Relaxed structures: Zn2GaIn3O8

Biaxial strain was applied to Zn2GaIn3O8 in the (0001) plane. Positive strain is tensile. Indices refer to the conventional cell of the ordered crystal (R-3m). On the cubic axes of the simpler crystal in which In and Ga aren't told apart, (0001) is of the type {111}. The atoms and the rest of the lattice relaxed, so that the only stress is the imposed one.

Zn2GaIn3O8 (R-3m), relaxed in r2SCAN (VASP):
{"group": "R-3m", "cell": {"a": 6.251, "c": 15.117}, "sites": [["Ga", "3b", 0, 0, 0.5], ["In", "9e", 0, 0.5, 0], ["O", "6c", 0, 0, 0.2564], ["O", "18h", 0.0278, 0.5139, 0.2462], ["Zn", "6c", 0, 0, 0.1262]]}

Zn2GaIn3O8 (R-3m), relaxed in PBEsol (Quantum ESPRESSO):
{"group": "R-3m", "cell": {"a": 6.231, "c": 15.085}, "sites": [["Ga", "3b", 0, 0, 0.5], ["In", "9e", 0, 0.5, 0], ["O", "6c", 0, 0, 0.2562], ["O", "18h", 0.0272, 0.5136, 0.2464], ["Zn", "6c", 0, 0, 0.1259]]}

Zn2GaIn3O8 (R-3m), relaxed in AM05 (VASP):
{"group": "R-3m", "cell": {"a": 6.251, "c": 15.139}, "sites": [["Ga", "3b", 0, 0, 0.5], ["In", "9e", 0, 0.5, 0], ["O", "6c", 0, 0, 0.2562], ["O", "18h", 0.0275, 0.5137, 0.2463], ["Zn", "6c", 0, 0, 0.1261]]}

Zn2GaIn3O8 (R-3m), -2.4% biaxial strain in the (0001) plane, relaxed in r2SCAN (VASP):
{"group": "R-3m", "cell": {"a": 6.101, "c": 15.404}, "sites": [["Ga", "3b", 0, 0, 0.5], ["In", "9e", 0, 0.5, 0], ["O", "6c", 0, 0, 0.2559], ["O", "18h", 0.0265, 0.5133, 0.2457], ["Zn", "6c", 0, 0, 0.1283]]}

Zn2GaIn3O8 (R-3m), -2.4% biaxial strain in the (0001) plane, relaxed in PBEsol (Quantum ESPRESSO):
{"group": "R-3m", "cell": {"a": 6.081, "c": 15.373}, "sites": [["Ga", "3b", 0, 0, 0.5], ["In", "9e", 0, 0.5, 0], ["O", "6c", 0, 0, 0.2558], ["O", "18h", 0.026, 0.513, 0.2459], ["Zn", "6c", 0, 0, 0.1281]]}

Zn2GaIn3O8 (R-3m), -1.2% biaxial strain in the (0001) plane, relaxed in r2SCAN (VASP):
{"group": "R-3m", "cell": {"a": 6.176, "c": 15.262}, "sites": [["Ga", "3b", 0, 0, 0.5], ["In", "9e", 0, 0.5, 0], ["O", "6c", 0, 0, 0.2562], ["O", "18h", 0.0271, 0.5136, 0.2459], ["Zn", "6c", 0, 0, 0.1273]]}

Zn2GaIn3O8 (R-3m), -1.2% biaxial strain in the (0001) plane, relaxed in PBEsol (Quantum ESPRESSO):
{"group": "R-3m", "cell": {"a": 6.156, "c": 15.232}, "sites": [["Ga", "3b", 0, 0, 0.5], ["In", "9e", 0, 0.5, 0], ["O", "6c", 0, 0, 0.256], ["O", "18h", 0.0266, 0.5133, 0.2462], ["Zn", "6c", 0, 0, 0.127]]}

Zn2GaIn3O8 (R-3m), +1.2% biaxial strain in the (0001) plane, relaxed in r2SCAN (VASP):
{"group": "R-3m", "cell": {"a": 6.326, "c": 14.98}, "sites": [["Ga", "3b", 0, 0, 0.5], ["In", "9e", 0, 0.5, 0], ["O", "6c", 0, 0, 0.2565], ["O", "18h", 0.0286, 0.5143, 0.2464], ["Zn", "6c", 0, 0, 0.1254]]}

Zn2GaIn3O8 (R-3m), +1.2% biaxial strain in the (0001) plane, relaxed in PBEsol (Quantum ESPRESSO):
{"group": "R-3m", "cell": {"a": 6.305, "c": 14.941}, "sites": [["Ga", "3b", 0, 0, 0.5], ["In", "9e", 0, 0.5, 0], ["O", "6c", 0, 0, 0.2564], ["O", "18h", 0.0278, 0.5139, 0.2467], ["Zn", "6c", 0, 0, 0.125]]}

Zn2GaIn3O8 (R-3m), +2.4% biaxial strain in the (0001) plane, relaxed in r2SCAN (VASP):
{"group": "R-3m", "cell": {"a": 6.401, "c": 14.835}, "sites": [["Ga", "3b", 0, 0, 0.5], ["In", "9e", 0, 0.5, 0], ["O", "6c", 0, 0, 0.2565], ["O", "18h", 0.0295, 0.5148, 0.2468], ["Zn", "6c", 0, 0, 0.1241]]}

Zn2GaIn3O8 (R-3m), +2.4% biaxial strain in the (0001) plane, relaxed in PBEsol (Quantum ESPRESSO):
{"group": "R-3m", "cell": {"a": 6.38, "c": 14.795}, "sites": [["Ga", "3b", 0, 0, 0.5], ["In", "9e", 0, 0.5, 0], ["O", "6c", 0, 0, 0.2566], ["O", "18h", 0.0286, 0.5143, 0.247], ["Zn", "6c", 0, 0, 0.1241]]}

Zn2GaIn3O8 (R-3m), +2.4% biaxial strain in the (0001) plane, relaxed in AM05 (VASP):
{"group": "R-3m", "cell": {"a": 6.401, "c": 14.865}, "sites": [["Ga", "3b", 0, 0, 0.5], ["In", "9e", 0, 0.5, 0], ["O", "6c", 0, 0, 0.2565], ["O", "18h", 0.0291, 0.5145, 0.2469], ["Zn", "6c", 0, 0, 0.1245]]}

Zn2GaIn3O8 (R-3m), +2.4% biaxial strain in the (0001) plane, other dimensions held, relaxed in r2SCAN (VASP):
{"group": "R-3m", "cell": {"a": 6.401, "c": 15.117}, "sites": [["Ga", "3b", 0, 0, 0.5], ["In", "9e", 0, 0.5, 0], ["O", "6c", 0, 0, 0.2569], ["O", "18h", 0.0303, 0.5152, 0.2469], ["Zn", "6c", 0, 0, 0.1258]]}

Zn2GaIn3O8 (R-3m), +2.4% biaxial strain in the (0001) plane, other dimensions held, relaxed in PBEsol (Quantum ESPRESSO):
{"group": "R-3m", "cell": {"a": 6.38, "c": 15.085}, "sites": [["Ga", "3b", 0, 0, 0.5], ["In", "9e", 0, 0.5, 0], ["O", "6c", 0, 0, 0.2569], ["O", "18h", 0.0295, 0.5148, 0.2471], ["Zn", "6c", 0, 0, 0.1257]]}
